Relaxed structures: ScAlGe

In ScAlGe, a fraction x of the Sc atoms was replaced by Y. Every composition used one cell of 12 atoms with 4 of these sites, and the atoms and the lattice relaxed.

ScAlGe (P21/m), relaxed in r2SCAN (our DFT code):
{"group": "P2_1/m", "cell": {"a": 3.917, "b": 5.521, "c": 5.331, "beta": 111.52}, "sites": [["Al", "2a", 0, 0, 0], ["Ge", "2e", 0.3852, 0.75, 0.7703], ["Sc", "2e", 0.3128, 0.25, 0.6252]]}

ScAlGe (P21/m), relaxed in PBEsol (our DFT code):
{"group": "P2_1/m", "cell": {"a": 3.916, "b": 5.496, "c": 5.273, "beta": 111.76}, "sites": [["Al", "2a", 0, 0, 0], ["Ge", "2e", 0.3844, 0.75, 0.7689], ["Sc", "2e", 0.3124, 0.25, 0.6245]]}

ScAlGe (P21/m), relaxed in N12 (VASP):
{"group": "P2_1/m", "cell": {"a": 3.912, "b": 5.459, "c": 5.224, "beta": 111.95}, "sites": [["Al", "2a", 0, 0, 0], ["Ge", "2e", 0.3896, 0.75, 0.7792], ["Sc", "2e", 0.3075, 0.25, 0.6152]]}

ScAlGe (P21/m), relaxed in LDA (GPAW):
{"group": "P2_1/m", "cell": {"a": 3.883, "b": 5.441, "c": 5.223, "beta": 111.79}, "sites": [["Al", "2a", 0, 0, 0], ["Ge", "2e", 0.3827, 0.75, 0.7655], ["Sc", "2e", 0.3131, 0.25, 0.6263]]}

ScAlGe (P21/m), relaxed in r2SCAN+SOC (our DFT code):
{"group": "P2_1/m", "cell": {"a": 3.917, "b": 5.52, "c": 5.331, "beta": 111.52}, "sites": [["Al", "2a", 0, 0, 0], ["Ge", "2e", 0.3851, 0.75, 0.7702], ["Sc", "2e", 0.3128, 0.25, 0.6252]]}

ScAlGe (P21/m), relaxed in HSE06 (our DFT code):
{"group": "P2_1/m", "cell": {"a": 3.928, "b": 5.522, "c": 5.328, "beta": 111.58}, "sites": [["Al", "2a", 0, 0, 0], ["Ge", "2e", 0.3853, 0.75, 0.7705], ["Sc", "2e", 0.313, 0.25, 0.6253]]}

YSc3Al4Ge4 (Cm), relaxed in PBEsol (our DFT code):
{"group": "Cm", "cell": {"a": 7.888, "b": 11.111, "c": 5.352, "beta": 111.64}, "sites": [["Al", "4b", 0.3733, 0.1265, 0.9993], ["Al", "4b", 0.3752, 0.3746, 0.994], ["Ge", "2a", 0.0619, 0.5, 0.7755], ["Ge", "2a", 0.0758, 0, 0.7764], ["Ge", "4b", 0.1819, 0.2462, 0.228], ["Sc", "2a", 0.218, 0, 0.3731], ["Sc", "4b", 0.0312, 0.2506, 0.6252], ["Y", "2a", 0.2211, 0.5, 0.382]]}

YSc3Al4Ge4 (Cm), relaxed in N12 (VASP):
{"group": "Cm", "cell": {"a": 7.872, "b": 11.048, "c": 5.307, "beta": 111.79}, "sites": [["Al", "4b", 0.3734, 0.1269, 0.998], ["Al", "4b", 0.3752, 0.3744, 0.9951], ["Ge", "2a", 0.0649, 0.5, 0.7852], ["Ge", "2a", 0.0781, 0, 0.7881], ["Ge", "4b", 0.1795, 0.2462, 0.2183], ["Sc", "2a", 0.2202, 0, 0.3831], ["Sc", "4b", 0.0288, 0.2504, 0.6158], ["Y", "2a", 0.2231, 0.5, 0.3895]]}

YScAl2Ge2 (Pm), relaxed in r2SCAN (our DFT code):
{"group": "Pm", "cell": {"a": 3.973, "b": 5.646, "c": 5.489, "beta": 111.18}, "sites": [["Al", "2c", 0.9966, 0.2467, 0.9932], ["Ge", "1a", 0.6107, 0, 0.2216], ["Ge", "1b", 0.3923, 0.5, 0.7846], ["Sc", "1a", 0.3138, 0, 0.6267], ["Y", "1b", 0.69, 0.5, 0.3806]]}

YScAl2Ge2 (Pm), relaxed in PBEsol (our DFT code):
{"group": "Pm", "cell": {"a": 3.97, "b": 5.618, "c": 5.42, "beta": 111.45}, "sites": [["Al", "2c", 0.9966, 0.2465, 0.9933], ["Ge", "1a", 0.6111, 0, 0.2223], ["Ge", "1b", 0.3923, 0.5, 0.7847], ["Sc", "1a", 0.3126, 0, 0.6245], ["Y", "1b", 0.6907, 0.5, 0.382]]}

YScAl2Ge2 (Pm), relaxed in N12 (VASP):
{"group": "Pm", "cell": {"a": 3.957, "b": 5.595, "c": 5.379, "beta": 111.55}, "sites": [["Al", "2c", 0.9964, 0.2449, 0.9929], ["Ge", "1a", 0.6061, 0, 0.2123], ["Ge", "1b", 0.3984, 0.5, 0.7969], ["Sc", "1a", 0.3072, 0, 0.6139], ["Y", "1b", 0.6954, 0.5, 0.3912]]}

YScAl2Ge2 (Pm), relaxed in LDA (GPAW):
{"group": "Pm", "cell": {"a": 3.936, "b": 5.567, "c": 5.37, "beta": 111.47}, "sites": [["Al", "2c", 0.9965, 0.2463, 0.993], ["Ge", "1a", 0.6126, 0, 0.2251], ["Ge", "1b", 0.3912, 0.5, 0.7824], ["Sc", "1a", 0.3131, 0, 0.6259], ["Y", "1b", 0.6902, 0.5, 0.3807]]}

YScAl2Ge2 (Pm), relaxed in r2SCAN+SOC (our DFT code):
{"group": "Pm", "cell": {"a": 3.973, "b": 5.647, "c": 5.488, "beta": 111.19}, "sites": [["Al", "2c", 0.9966, 0.2466, 0.9932], ["Ge", "1a", 0.6107, 0, 0.2214], ["Ge", "1b", 0.3924, 0.5, 0.7848], ["Sc", "1a", 0.3137, 0, 0.6267], ["Y", "1b", 0.6901, 0.5, 0.3807]]}

YScAl2Ge2 (Pm), relaxed in HSE06 (our DFT code):
{"group": "Pm", "cell": {"a": 3.982, "b": 5.646, "c": 5.48, "beta": 111.26}, "sites": [["Al", "2c", 0.9968, 0.247, 0.9936], ["Ge", "1a", 0.6106, 0, 0.2212], ["Ge", "1b", 0.3923, 0.5, 0.7847], ["Sc", "1a", 0.3136, 0, 0.6261], ["Y", "1b", 0.69, 0.5, 0.3808]]}

Y3ScAl4Ge4 (Cm), relaxed in PBEsol (our DFT code):
{"group": "Cm", "cell": {"a": 7.996, "b": 11.343, "c": 5.483, "beta": 111.4}, "sites": [["Al", "4b", 0.375, 0.3753, 0.0062], ["Al", "4b", 0.377, 0.1237, 0.0006], ["Ge", "2a", 0.064, 0, 0.7836], ["Ge", "2a", 0.0774, 0.5, 0.7836], ["Ge", "4b", 0.1782, 0.2535, 0.2133], ["Sc", "2a", 0.2182, 0.5, 0.3726], ["Y", "2a", 0.2213, 0, 0.3828], ["Y", "4b", 0.0294, 0.2495, 0.6185]]}

Y3ScAl4Ge4 (Cm), relaxed in N12 (VASP):
{"group": "Cm", "cell": {"a": 7.966, "b": 11.297, "c": 5.447, "beta": 111.47}, "sites": [["Al", "4b", 0.3749, 0.3756, 0.0055], ["Al", "4b", 0.377, 0.1232, 0.0016], ["Ge", "2a", 0.0674, 0, 0.7936], ["Ge", "2a", 0.0795, 0.5, 0.7947], ["Ge", "4b", 0.1753, 0.2532, 0.2016], ["Sc", "2a", 0.2211, 0.5, 0.3844], ["Y", "2a", 0.2234, 0, 0.3913], ["Y", "4b", 0.0271, 0.2497, 0.6093]]}

YAlGe (P21/m), relaxed in r2SCAN (our DFT code):
{"group": "P2_1/m", "cell": {"a": 4.03, "b": 5.763, "c": 5.609, "beta": 111.02}, "sites": [["Al", "2a", 0, 0, 0], ["Ge", "2e", 0.3954, 0.75, 0.7906], ["Y", "2e", 0.3105, 0.25, 0.6199]]}

YAlGe (P21/m), relaxed in PBEsol (our DFT code):
{"group": "P2_1/m", "cell": {"a": 4.023, "b": 5.728, "c": 5.536, "beta": 111.28}, "sites": [["Al", "2a", 0, 0, 0], ["Ge", "2e", 0.3955, 0.75, 0.7909], ["Y", "2e", 0.3095, 0.25, 0.6178]]}

YAlGe (P21/m), relaxed in N12 (VASP):
{"group": "P2_1/m", "cell": {"a": 4.007, "b": 5.707, "c": 5.505, "beta": 111.32}, "sites": [["Al", "2a", 0, 0, 0], ["Ge", "2e", 0.4005, 0.75, 0.8011], ["Y", "2e", 0.305, 0.25, 0.6092]]}

YAlGe (P21/m), relaxed in r2SCAN+SOC (our DFT code):
{"group": "P2_1/m", "cell": {"a": 4.031, "b": 5.763, "c": 5.608, "beta": 111.03}, "sites": [["Al", "2a", 0, 0, 0], ["Ge", "2e", 0.3954, 0.75, 0.7906], ["Y", "2e", 0.3104, 0.25, 0.6199]]}

YAlGe (P21/m), relaxed in HSE06 (our DFT code):
{"group": "P2_1/m", "cell": {"a": 4.038, "b": 5.762, "c": 5.598, "beta": 111.1}, "sites": [["Al", "2a", 0, 0, 0], ["Ge", "2e", 0.3956, 0.75, 0.7912], ["Y", "2e", 0.3102, 0.25, 0.6193]]}
